Relaxed structures: MgLa2Co2

Films of MgLa2Co2 were cut with (100) or (101) faces. Each has the bulk's composition, and bare surfaces. Indices refer to the conventional cell of the ordered crystal (P4/mbm). The in-plane lattice was held at the bulk's, and all atoms relaxed.

The (100) surface of MgLa2Co2 (P4/mbm), 10.9 Å film, relaxed in r2SCAN:
15
Lattice="7.3911 0 0 0 4.0815 0 0 0 22.9147" pbc="T T F"
La 6.705 0 6.773
Mg 3.3 2.041 7.497
Co 5.833 2.041 8.162
Co 0.713 2.041 8.532
La 1.622 0 9.522
La 5.103 0 9.96
Co 2.844 2.041 10.693
Mg 0 2.041 11.457
Co 4.547 2.041 12.221
La 2.288 0 12.955
La 5.769 0 13.393
Co 6.678 2.041 14.382
Co 1.558 2.041 14.752
Mg 4.091 2.041 15.418
La 0.686 0 16.142

The (100) surface of MgLa2Co2 (P4/mbm), 10.9 Å film, relaxed in PBEsol:
15
Lattice="7.2857 0 0 0 3.9853 0 0 0 22.9147" pbc="T T F"
La 6.295 0 6.78
Mg 2.889 1.993 7.234
Co 5.288 1.993 8.239
Co 0.327 1.993 8.308
La 1.499 0 9.365
La 4.927 0 10.034
Co 2.79 1.993 10.693
Mg 0 1.993 11.457
Co 4.496 1.993 12.222
La 2.359 0 12.88
La 5.787 0 13.549
Co 6.959 1.993 14.607
Co 1.998 1.993 14.676
Mg 4.396 1.993 15.681
La 0.991 0 16.135

The (101) surface of MgLa2Co2 (P4/mbm), 8.7 Å film, relaxed in r2SCAN:
25
Lattice="7.3911 0 0 0 8.4431 0 0 0 21.2561" pbc="T T F"
La 7.102 1.997 6.23
La 5.818 6.031 7.469
Mg 1.605 7.944 7.499
Co 6.5 0.575 7.89
Mg 3.916 1.445 7.886
La 2.37 4.612 8.336
Co 4.278 7.267 8.35
Co 1.146 1.926 8.537
Co 6.225 2.891 8.71
Co 4.666 6.078 10.37
La 6.109 0.118 10.474
La 5.048 3.264 10.594
Mg 0 5.525 10.628
La 2.343 7.786 10.662
La 1.282 2.489 10.782
Co 2.725 4.972 10.886
Co 1.166 8.159 12.546
Co 6.246 0.681 12.719
Co 3.113 3.783 12.906
La 5.022 6.438 12.92
Mg 3.475 1.162 13.37
Co 0.891 2.032 13.366
Mg 5.786 3.106 13.757
La 1.573 5.019 13.787
La 0.289 0.61 15.027

The (101) surface of MgLa2Co2 (P4/mbm), 8.7 Å film, relaxed in PBEsol:
25
Lattice="7.2857 0 0 0 8.3045 0 0 0 21.2561" pbc="T T F"
La 7.081 2.091 6.342
La 5.776 5.847 7.525
Mg 1.595 7.773 7.459
Co 6.406 0.493 7.909
Mg 3.885 1.469 7.896
Co 4.238 7.169 8.333
La 2.358 4.529 8.405
Co 1.154 1.847 8.576
Co 6.148 2.891 8.708
La 6.066 0.128 10.404
Co 4.649 5.965 10.357
Mg 0 5.434 10.628
La 2.36 7.68 10.578
La 4.926 3.189 10.678
La 1.22 2.436 10.852
Co 2.636 4.903 10.899
Co 1.138 7.977 12.548
Co 6.132 0.717 12.68
Co 3.048 3.699 12.923
La 4.928 6.34 12.851
Co 0.88 2.071 13.347
Mg 3.4 1.095 13.361
La 1.509 5.021 13.731
Mg 5.691 3.096 13.797
La 0.205 0.473 14.914
